Relaxed structures: H3AlO3

In H3AlO3, every O atom was replaced by S or Se. Each began in the structure of H3AlO3, and the atoms and the lattice relaxed within its symmetry.

H3AlO3 (P212121), relaxed in PBE (Quantum ESPRESSO):
{"group": "P2_12_12_1", "cell": {"a": 5.127, "b": 5.165, "c": 7.305}, "sites": [["Al", "4a", 0.2477, 0.9995, 0.4996], ["H", "4a", 0.0359, 0.201, 0.7533], ["H", "4a", 0.0797, 0.3308, 0.2994], ["H", "4a", 0.2133, 0.4588, 0.0199], ["O", "4a", 0.0727, 0.3188, 0.437], ["O", "4a", 0.0842, 0.3213, 0.0581], ["O", "4a", 0.1352, 0.0358, 0.7501]]}

H3AlO3 (P212121), relaxed in PBE+D3(BJ) (CP2K):
{"group": "P2_12_12_1", "cell": {"a": 5.065, "b": 5.105, "c": 7.227}, "sites": [["Al", "4a", 0.2478, 0.9996, 0.4995], ["H", "4a", 0.0368, 0.2079, 0.7531], ["H", "4a", 0.083, 0.3344, 0.2964], ["H", "4a", 0.2158, 0.4616, 0.0202], ["O", "4a", 0.0748, 0.3209, 0.4355], ["O", "4a", 0.0856, 0.323, 0.0603], ["O", "4a", 0.1314, 0.0381, 0.75]]}

H3AlS3 (P212121), relaxed in PBE (Quantum ESPRESSO):
{"group": "P2_12_12_1", "cell": {"a": 6.565, "b": 6.582, "c": 9.38}, "sites": [["Al", "4a", 0.2494, 0.0026, 0.2494], ["H", "4a", 0.0431, 0.8002, 0.0041], ["H", "4a", 0.0659, 0.3227, 0.9455], ["H", "4a", 0.1992, 0.453, 0.2314], ["S", "4a", 0.0545, 0.3153, 0.1854], ["S", "4a", 0.068, 0.3233, 0.7983], ["S", "4a", 0.2342, 0.8837, 0.9996]]}

H3AlS3 (P212121), relaxed in PBE+D3(BJ) (CP2K):
{"group": "P2_12_12_1", "cell": {"a": 6.39, "b": 6.465, "c": 9.21}, "sites": [["Al", "4a", 0.2486, 0.9994, 0.4994], ["H", "4a", 0.0675, 0.2314, 0.7536], ["H", "4a", 0.0802, 0.3239, 0.2965], ["H", "4a", 0.2097, 0.4559, 0.0184], ["S", "4a", 0.0678, 0.309, 0.0686], ["S", "4a", 0.0784, 0.3219, 0.4474], ["S", "4a", 0.1216, 0.0265, 0.7493]]}

H3AlSe3 (P212121), relaxed in PBE (Quantum ESPRESSO):
{"group": "P2_12_12_1", "cell": {"a": 6.979, "b": 6.982, "c": 9.959}, "sites": [["Al", "4a", 0.2485, 0.9991, 0.4989], ["H", "4a", 0.0589, 0.2142, 0.7535], ["H", "4a", 0.0742, 0.3155, 0.3041], ["H", "4a", 0.2005, 0.4494, 0.0191], ["Se", "4a", 0.0585, 0.3011, 0.0689], ["Se", "4a", 0.0787, 0.3212, 0.456], ["Se", "4a", 0.1292, 0.0112, 0.7491]]}
